Relaxed structures: TiTa3Co7Cu

In TiTa3Co7Cu, one Co atom in 21 (next to 6 Co) was replaced by Fe, Ni or Ir. All runs used one cell of 36 atoms, in which the atoms and the lattice relaxed.

TiTa3Co7Cu (P3m1), spin-polarized, relaxed in r2SCAN (doubtful):
{"group": "P3m1", "cell": {"a": 4.736, "c": 7.925}, "sites": [["Co", "1a", 0, 0, 0.001], ["Co", "3d", 0.1704, 0.3409, 0.2512], ["Co", "3d", 0.3413, 0.1707, 0.7486], ["Cu", "1a", 0, 0, 0.4994], ["Ta", "1b", "1/3", "2/3", 0.5742], ["Ta", "1b", "1/3", "2/3", 0.9398], ["Ta", "1c", "2/3", "1/3", 0.0588], ["Ti", "1c", "2/3", "1/3", 0.4274]]}

Fe substituting for Co (next to 6 Co) in TiTa3Co7Cu (P3m1), 1 in 21, spin-polarized, relaxed in r2SCAN (doubtful):
{"group": "P31m", "cell": {"a": 8.222, "c": 7.903}, "sites": [["Co", "2b", "1/3", "2/3", 0.999], ["Co", "3c", 0, 0.1706, 0.7489], ["Co", "3c", 0, 0.8291, 0.252], ["Co", "6d", 0.1628, 0.6666, 0.2512], ["Co", "6d", 0.1631, 0.4963, 0.7488], ["Cu", "1a", 0, 0, 0.501], ["Cu", "2b", "1/3", "2/3", 0.5005], ["Fe", "1a", 0, 0, 0.9994], ["Ta", "3c", 0, 0.3331, 0.4276], ["Ta", "3c", 0, 0.3347, 0.0601], ["Ta", "3c", 0, 0.665, 0.9414], ["Ti", "3c", 0, 0.6661, 0.5703]]}

Fe substituting for Co (next to 6 Co) in TiTa3Co7Cu (P3m1), 1 in 21, spin-polarized, relaxed in PBEsol:
{"group": "P31m", "cell": {"a": 8.189, "c": 7.588}, "sites": [["Co", "2b", "1/3", "2/3", 0.999], ["Co", "3c", 0, 0.1691, 0.7523], ["Co", "3c", 0, 0.8313, 0.2473], ["Co", "6d", 0.164, 0.4971, 0.7513], ["Co", "6d", 0.1644, 0.667, 0.248], ["Cu", "1a", 0, 0, 0.4995], ["Cu", "2b", "1/3", "2/3", 0.4994], ["Fe", "1a", 0, 0, 0.9991], ["Ta", "3c", 0, 0.3341, 0.0622], ["Ta", "3c", 0, 0.6653, 0.9413], ["Ta", "3c", 0, 0.6667, 0.5661], ["Ti", "3c", 0, 0.3332, 0.4337]]}

Ni substituting for Co (next to 6 Co) in TiTa3Co7Cu (P3m1), 1 in 21, spin-polarized, relaxed in r2SCAN (doubtful):
{"group": "P31m", "cell": {"a": 8.189, "c": 7.962}, "sites": [["Co", "2b", "1/3", "2/3", 0.9988], ["Co", "3c", 0, 0.1705, 0.7491], ["Co", "3c", 0, 0.8293, 0.2513], ["Co", "6d", 0.1628, 0.6664, 0.2514], ["Co", "6d", 0.1629, 0.4966, 0.7487], ["Cu", "1a", 0, 0, 0.5005], ["Cu", "2b", "1/3", "2/3", 0.5004], ["Ni", "1a", 0, 0, 0.9993], ["Ta", "3c", 0, 0.333, 0.0616], ["Ta", "3c", 0, 0.334, 0.4255], ["Ta", "3c", 0, 0.6671, 0.9396], ["Ti", "3c", 0, 0.6666, 0.5734]]}

Ni substituting for Co (next to 6 Co) in TiTa3Co7Cu (P3m1), 1 in 21, spin-polarized, relaxed in PBEsol:
{"group": "P31m", "cell": {"a": 8.185, "c": 7.592}, "sites": [["Co", "2b", "1/3", "2/3", 0.0012], ["Co", "3c", 0, 0.1695, 0.2495], ["Co", "3c", 0, 0.8308, 0.75], ["Co", "6d", 0.1641, 0.4974, 0.2485], ["Co", "6d", 0.1645, 0.6663, 0.7527], ["Cu", "1a", 0, 0, 0.5003], ["Cu", "2b", "1/3", "2/3", 0.5007], ["Ni", "1a", 0, 0, 0.0008], ["Ta", "3c", 0, 0.3316, 0.9368], ["Ta", "3c", 0, 0.6652, 0.0594], ["Ta", "3c", 0, 0.6674, 0.4351], ["Ti", "3c", 0, 0.3345, 0.5651]]}

Ir substituting for Co (next to 6 Co) in TiTa3Co7Cu (P3m1), 1 in 21, spin-polarized, relaxed in r2SCAN (doubtful):
{"group": "P31m", "cell": {"a": 8.201, "c": 8.019}, "sites": [["Co", "2b", "1/3", "2/3", 0.9994], ["Co", "3c", 0, 0.1731, 0.2585], ["Co", "3c", 0, 0.8264, 0.7411], ["Co", "6d", 0.1631, 0.4971, 0.2511], ["Co", "6d", 0.1633, 0.6658, 0.749], ["Cu", "1a", 0, 0, 0.5006], ["Cu", "2b", "1/3", "2/3", 0.5004], ["Ir", "1a", 0, 0, 0.9988], ["Ta", "3c", 0, 0.336, 0.939], ["Ta", "3c", 0, 0.6652, 0.4248], ["Ta", "3c", 0, 0.6667, 0.0622], ["Ti", "3c", 0, 0.3333, 0.5745]]}

Ir substituting for Co (next to 6 Co) in TiTa3Co7Cu (P3m1), 1 in 21, spin-polarized, relaxed in PBEsol:
{"group": "P31m", "cell": {"a": 8.198, "c": 7.649}, "sites": [["Co", "2b", "1/3", "2/3", 0.0008], ["Co", "3c", 0, 0.1733, 0.7438], ["Co", "3c", 0, 0.8268, 0.2585], ["Co", "6d", 0.1641, 0.4994, 0.7522], ["Co", "6d", 0.1641, 0.6653, 0.2477], ["Cu", "1a", 0, 0, 0.5014], ["Cu", "2b", "1/3", "2/3", 0.5004], ["Ir", "1a", 0, 0, 0.0013], ["Ta", "3c", 0, 0.3336, 0.4312], ["Ta", "3c", 0, 0.3351, 0.0589], ["Ta", "3c", 0, 0.6632, 0.9373], ["Ti", "3c", 0, 0.6666, 0.5689]]}
